Crystal record: Pr2FeS4 (R-3m)

The starting structure is that of Sc2MnS4 (Fd-3m), with Sc replaced by Pr, and Mn replaced by Fe.

VASP relaxed the atoms and the lattice in PBE, with PBE PAW potentials (S, Fe_pv, Pr_3), a 520 eV cutoff, Gaussian smearing of 0.05 eV and 3×3×3 k-points along the computed cell's own vectors. The spins are collinear and spin–orbit coupling is left out, so no moment has an orbital part. An atom's moment is the part within a sphere round it, so the atoms' moments needn't add up to the cell's. In a test, such moments on V to Ni lay typically 0.2 to 0.4 μB from measured ordered moments. In a test, a search of spin orders like the one below ended with antiparallel spins for three in four known antiferromagnets, and with parallel ones for seven in eight ferromagnets.

Computing times, on virtual CPUs of a shared server
Method | k-points | Work | Runs | Total CPU time
PBE (VASP) | 3×3×3 | 1 cell of 28 atoms, relaxed | 6 | 3 h
A total includes any relaxation, mostly from another method's geometry, and further runs for band edges, spin states, other properties or references, whose cells and meshes can differ.

The relaxed crystal lies within 0.1 Å of the higher symmetry Fd-3m. In a test of crystals so near a higher symmetry, about one in twenty had stopped over 1 meV per atom short of its minimum. The 4f electrons of Pr are frozen in the core, as in Pr³⁺, so no computed moment includes theirs. By Hund's rules the free ion has 3.2 μB, from spin and orbit together, and a crystal's field can lower that. The PBE formation energy is against the pure elements, each relaxed by the same method. It includes the fitted corrections of Wang et al. (2021) that the Materials Project uses: −0.503 eV for each S. In a test on known compounds, such values lay typically 0.05 eV per atom from measured enthalpies, and over 0.18 in one case of ten. It doesn't show whether the crystal is stable against other compounds.

The crystal is trigonal (R-3m). Its 28-atom cell in JSON:
{"lattice_angstrom": [[0.0, 5.661, 5.661], [5.661, 0.0, 5.661], [5.6696, 5.6696, -11.3306]], "species": ["S", "S", "S", "S", "S", "S", "S", "S", "S", "S", "S", "S", "S", "S", "S", "S", "Fe", "Fe", "Fe", "Fe", "Pr", "Pr", "Pr", "Pr", "Pr", "Pr", "Pr", "Pr"], "fractional": [[0.5671, 0.5671, 0.189], [0.3079, 0.8203, 0.436], [0.5671, 0.0547, 0.189], [0.064, 0.064, 0.1919], [0.8203, 0.3079, 0.436], [0.811, 0.811, 0.4331], [0.0547, 0.5671, 0.189], [0.3079, 0.3079, 0.436], [0.0671, 0.0671, 0.689], [0.8079, 0.3203, 0.936], [0.0671, 0.5547, 0.689], [0.564, 0.564, 0.6919], [0.3203, 0.8079, 0.936], [0.311, 0.311, 0.9331], [0.5547, 0.0671, 0.689], [0.8079, 0.8079, 0.936], [0.7502, 0.7502, 0.2505], [0.1248, 0.1248, 0.3745], [0.2502, 0.2502, 0.7505], [0.6248, 0.6248, 0.8745], [0.4375, 0.4375, 0.3125], [0.6875, 0.1875, 0.0625], [0.1875, 0.6875, 0.0625], [0.1875, 0.1875, 0.0625], [0.9375, 0.9375, 0.8125], [0.1875, 0.6875, 0.5625], [0.6875, 0.1875, 0.5625], [0.6875, 0.6875, 0.5625]]}

Spin moments in μB, without the 4f electrons of Pr, in the same order of atoms:
PBE: 0.04 0.04 0.04 0.04 0.04 0.04 0.04 0.04 −0.04 −0.04 −0.04 −0.04 −0.04 −0.04 −0.04 −0.04 3.34 3.34 −3.34 −3.34 0.04 0.00 0.00 0.00 −0.04 0.00 0.00 0.00

Net spin moment of the 28-atom cell, without the 4f electrons of Pr: PBE gives 0.00 μB
Formation energy: PBE gives −1.651 eV/atom
Volume: PBE gives 25.95 Å³ per atom

In PBE the state given has antiparallel spins that cancel, and no gap or one of under 0.1 eV. Its spins started with sizes of 5 μB on Fe. The cell was doubled to hold this order. The crystal was first relaxed from a start with parallel spins, and two other patterns of signs were then tried at that geometry. The lower lay 1 meV per atom of Fe below the first state, so it was relaxed in its turn and is the one given. The first had parallel spins, with a net moment of 16.22 μB for this cell. So small a difference leaves the true order open. The relaxation kept the symmetry of the atoms and their starting spins. Any distortions of under 0.02 Å were then averaged out. The crystal started in the space group Fd-3m and ended in R-3m. That change may belong to this one state at 0 K, and need not be seen in a sample.